Monoclinic Sn5S6 from first principles

The starting structure is a calculated one from the Alexandria database (agm003292782).

Structure relaxed by r2SCAN in our DFT code. Also run on that structure: the hybrid HSE06 (our DFT code). Relaxed separately: PBEsol (our DFT code).

Computing times, on virtual CPUs of a shared AMD EPYC server
Method | k-points | One run
r2SCAN (our DFT code) | 4×4×4 | 56 s on 1 CPU
r2SCAN (VASP) | 4×4×4 | not given
PBEsol (our DFT code) | 4×4×4 | 30 s on 1 CPU
r2SCAN+rVV10 (our DFT code) | 4×4×4 | 29 s on 2 CPUs
HSE06 (our DFT code) | 2×2×2 | 38 s on 1 CPU
HISS (our DFT code) | 2×2×2 | 42 s on 1 CPU
One run is the wall time to compute the 11-atom cell from scratch, at fixed geometry with those k-points, plus any analysis of its bands, orbitals and charges, which differs between methods.

The formation energy's elemental references include the S8 molecule.

data_Sn5S6
_symmetry_space_group_name_H-M 'C2/m'
_symmetry_Int_Tables_number 12
_cell_length_a 7.564
_cell_length_b 11.256
_cell_length_c 7.099
_cell_angle_alpha 90
_cell_angle_beta 102.97
_cell_angle_gamma 90
loop_
_atom_site_label
_atom_site_fract_x
_atom_site_fract_y
_atom_site_fract_z
S1 0.1841 0 0.7211
S2 0.197 0.1627 0.1963
Sn1 0 0 0
Sn2 0 0.3375 0
Sn3 0 0.1681 0.5

Property | Method and value
Band gap (eV) | r2SCAN gives 0.40, HSE06 gives 0.72, PBEsol gives 0.00
Formation energy (eV/atom) | r2SCAN gives −0.448, PBEsol gives −0.445
Volume per atom (Å³) | r2SCAN gives 26.77, PBEsol gives 24.83
Bulk modulus (GPa) | PBEsol gives 24
Harmonic-mean electron mass (m_e) | r2SCAN gives 0.549
Harmonic-mean hole mass (m_e) | r2SCAN gives 0.42

In r2SCAN the gap is indirect; the valence edge is mainly S p and Sn s; the conduction edge is mainly S p and Sn s. BEEF-vdW in the program VASP disagrees on the harmonic-mean electron mass, giving 0.700 m_e. Local-orbital LDA in the program SIESTA has no result, as it relaxes the parent to another structure. Local-orbital LDA in the program CP2K has no result, as it relaxes the parent to another structure.

At 0 K, PBEsol finds no imaginary vibration at the zone centre, though the machine-learned potential MACE-MPA-0 finds it unstable against strain.